Relaxed structures: LiBiO3

The amount of N in LiBiO3 was varied, by putting it in place of one O atom in cells of 20 and 10 atoms. In each cell the atoms and the lattice relaxed.

N substituting for O in LiBiO3 (R-3c), 8.33% N, spin-polarized, relaxed in PBE (VASP):
20
Lattice="-2.7325 -4.7423 -0.0079 2.7325 -4.7423 -0.0079 0 3.1777 9.6841" pbc="T T T"
Bi 2.704 -4.702 -0.001
O -1.909 -3.078 1.121
O 1.025 -1.493 1.133
O 1.063 -4.716 1.41
Li -0.026 -3.089 1.575
Bi 0.003 -6.295 2.383
O -0.86 -1.771 3.486
O -0.814 -4.736 3.622
Li -0.055 0.006 3.63
O 1.872 -2.959 3.765
Bi 0.003 -3.178 4.86
Li -0.026 -6.384 5.669
O 1.063 -4.756 5.833
O -1.708 -3.237 6.118
O 0.823 -1.652 6.13
Bi -0.028 -0.028 7.252
O -0.97 -4.856 8.401
Li -0.229 -3.147 8.464
N 1.771 -3.147 8.464
O -0.97 -1.438 8.526

N substituting for O in LiBiO3 (R-3c), 16.7% N, spin-polarized, relaxed in PBE (VASP):
10
Lattice="-2.7432 -4.7876 -0.0077 2.7432 -4.7876 -0.0077 -2.7432 1.604 4.8383" pbc="T T T"
Bi -0.01 -9.558 0.002
O -1.651 -6.361 0.994
O -1.905 -3.19 1.204
Li 0.024 -3.19 1.204
O 1.093 -4.806 1.406
Bi -0.01 -6.397 2.39
O -0.907 -1.778 3.5
Li -3.001 -4.782 3.619
N -0.957 -4.782 3.619
O -3.65 -2.997 3.746
